Relaxed structures: AuCu3

In AuCu3, one Au atom in 8 was replaced by Fe, Sn or Bi. All runs used one cell of 32 atoms, in which the atoms and the lattice relaxed.

Fe substituting for Au in AuCu3 (Pm-3m), 1 in 8, spin-polarized, relaxed in r2SCAN:
{"group": "Pm-3m", "cell": {"a": 7.439}, "sites": [["Au", "1b", 0.5, 0.5, 0.5], ["Au", "3c", 0, 0.5, 0.5], ["Au", "3d", 0, 0, 0.5], ["Cu", "12i", 0, 0.2448, 0.2448], ["Cu", "12j", 0.2495, 0.2495, 0.5], ["Fe", "1a", 0, 0, 0]]}

Fe substituting for Au in AuCu3 (Pm-3m), 1 in 8, spin-polarized, relaxed in PBEsol:
{"group": "Pm-3m", "cell": {"a": 7.394}, "sites": [["Au", "1b", 0.5, 0.5, 0.5], ["Au", "3c", 0, 0.5, 0.5], ["Au", "3d", 0, 0, 0.5], ["Cu", "12i", 0, 0.2445, 0.2445], ["Cu", "12j", 0.2494, 0.2494, 0.5], ["Fe", "1a", 0, 0, 0]]}

Sn substituting for Au in AuCu3 (Pm-3m), 1 in 8, relaxed in r2SCAN:
{"group": "Pm-3m", "cell": {"a": 7.495}, "sites": [["Au", "1b", 0.5, 0.5, 0.5], ["Au", "3c", 0, 0.5, 0.5], ["Au", "3d", 0, 0, 0.5], ["Cu", "12i", 0, 0.2524, 0.2524], ["Cu", "12j", 0.2508, 0.2508, 0.5], ["Sn", "1a", 0, 0, 0]]}

Sn substituting for Au in AuCu3 (Pm-3m), 1 in 8, relaxed in PBEsol:
{"group": "Pm-3m", "cell": {"a": 7.454}, "sites": [["Au", "1b", 0.5, 0.5, 0.5], ["Au", "3c", 0, 0.5, 0.5], ["Au", "3d", 0, 0, 0.5], ["Cu", "12i", 0, 0.2524, 0.2524], ["Cu", "12j", 0.2507, 0.2507, 0.5], ["Sn", "1a", 0, 0, 0]]}

Bi substituting for Au in AuCu3 (Pm-3m), 1 in 8, relaxed in r2SCAN:
{"group": "Pm-3m", "cell": {"a": 7.529}, "sites": [["Au", "1b", 0.5, 0.5, 0.5], ["Au", "3c", 0, 0.5, 0.5], ["Au", "3d", 0, 0, 0.5], ["Bi", "1a", 0, 0, 0], ["Cu", "12i", 0, 0.2569, 0.2569], ["Cu", "12j", 0.2511, 0.2511, 0.5]]}

Bi substituting for Au in AuCu3 (Pm-3m), 1 in 8, relaxed in PBEsol:
{"group": "Pm-3m", "cell": {"a": 7.485}, "sites": [["Au", "1b", 0.5, 0.5, 0.5], ["Au", "3c", 0, 0.5, 0.5], ["Au", "3d", 0, 0, 0.5], ["Bi", "1a", 0, 0, 0], ["Cu", "12i", 0, 0.2566, 0.2566], ["Cu", "12j", 0.2511, 0.2511, 0.5]]}

Bi substituting for Au in AuCu3 (Pm-3m), 1 in 8, relaxed in HSE06:
{"group": "Pm-3m", "cell": {"a": 7.606}, "sites": [["Au", "1b", 0.5, 0.5, 0.5], ["Au", "3c", 0, 0.5, 0.5], ["Au", "3d", 0, 0, 0.5], ["Bi", "1a", 0, 0, 0], ["Cu", "12i", 0, 0.257, 0.257], ["Cu", "12j", 0.2512, 0.2512, 0.5]]}

Bi substituting for Au in AuCu3 (Pm-3m), 1 in 8, relaxed in HISS:
{"group": "Pm-3m", "cell": {"a": 7.598}, "sites": [["Au", "1b", 0.5, 0.5, 0.5], ["Au", "3c", 0, 0.5, 0.5], ["Au", "3d", 0, 0, 0.5], ["Bi", "1a", 0, 0, 0], ["Cu", "12i", 0, 0.2568, 0.2568], ["Cu", "12j", 0.2512, 0.2512, 0.5]]}
